Relaxed structures: Ni3Cu3Sn2

A uniaxial stress strained Ni3Cu3Sn2 along [001]. Positive strain is tensile. Indices refer to the conventional cell of the ordered crystal (Pmm2). The atoms and the rest of the lattice relaxed, so that the only stress is the imposed one.

Ni3Cu3Sn2 (Pmm2), -1% uniaxial strain along [001], relaxed in PBEsol (VASP):
{"group": "Pmm2", "cell": {"a": 4.281, "b": 5.373, "c": 4.522}, "sites": [["Cu", "1c", 0.5, 0, 0.3067], ["Cu", "2g", 0, 0.2543, 0.1637], ["Ni", "1b", 0, 0.5, 0.6805], ["Ni", "2h", 0.5, 0.2514, 0.8347], ["Sn", "1a", 0, 0, 0.6764], ["Sn", "1d", 0.5, 0.5, 0.3397]]}

Ni3Cu3Sn2 (Pmm2), -0.5% uniaxial strain along [001], relaxed in PBEsol (VASP):
{"group": "Pmm2", "cell": {"a": 4.277, "b": 5.358, "c": 4.545}, "sites": [["Cu", "1c", 0.5, 0, 0.3066], ["Cu", "2g", 0, 0.254, 0.1626], ["Ni", "1b", 0, 0.5, 0.68], ["Ni", "2h", 0.5, 0.2517, 0.8358], ["Sn", "1a", 0, 0, 0.6755], ["Sn", "1d", 0.5, 0.5, 0.3411]]}

Ni3Cu3Sn2 (Pmm2), +0.5% uniaxial strain along [001], relaxed in PBEsol (VASP):
{"group": "Pmm2", "cell": {"a": 4.267, "b": 5.331, "c": 4.591}, "sites": [["Cu", "1c", 0.5, 0, 0.306], ["Cu", "2g", 0, 0.2536, 0.1605], ["Ni", "1b", 0, 0.5, 0.6793], ["Ni", "2h", 0.5, 0.2523, 0.838], ["Sn", "1a", 0, 0, 0.6739], ["Sn", "1d", 0.5, 0.5, 0.3439]]}

Ni3Cu3Sn2 (Pmm2), +1% uniaxial strain along [001], relaxed in PBEsol (VASP):
{"group": "Pmm2", "cell": {"a": 4.261, "b": 5.318, "c": 4.614}, "sites": [["Cu", "1c", 0.5, 0, 0.3056], ["Cu", "2g", 0, 0.2533, 0.1594], ["Ni", "1b", 0, 0.5, 0.6791], ["Ni", "2h", 0.5, 0.2526, 0.839], ["Sn", "1a", 0, 0, 0.6732], ["Sn", "1d", 0.5, 0.5, 0.3453]]}

Ni3Cu3Sn2 (Pmm2), +1% uniaxial strain along [001], other dimensions held, relaxed in PBEsol (VASP):
{"group": "Pmm2", "cell": {"a": 4.272, "b": 5.344, "c": 4.614}, "sites": [["Cu", "1c", 0.5, 0, 0.3053], ["Cu", "2g", 0, 0.2535, 0.1599], ["Ni", "1b", 0, 0.5, 0.6793], ["Ni", "2h", 0.5, 0.2526, 0.8385], ["Sn", "1a", 0, 0, 0.6739], ["Sn", "1d", 0.5, 0.5, 0.3447]]}
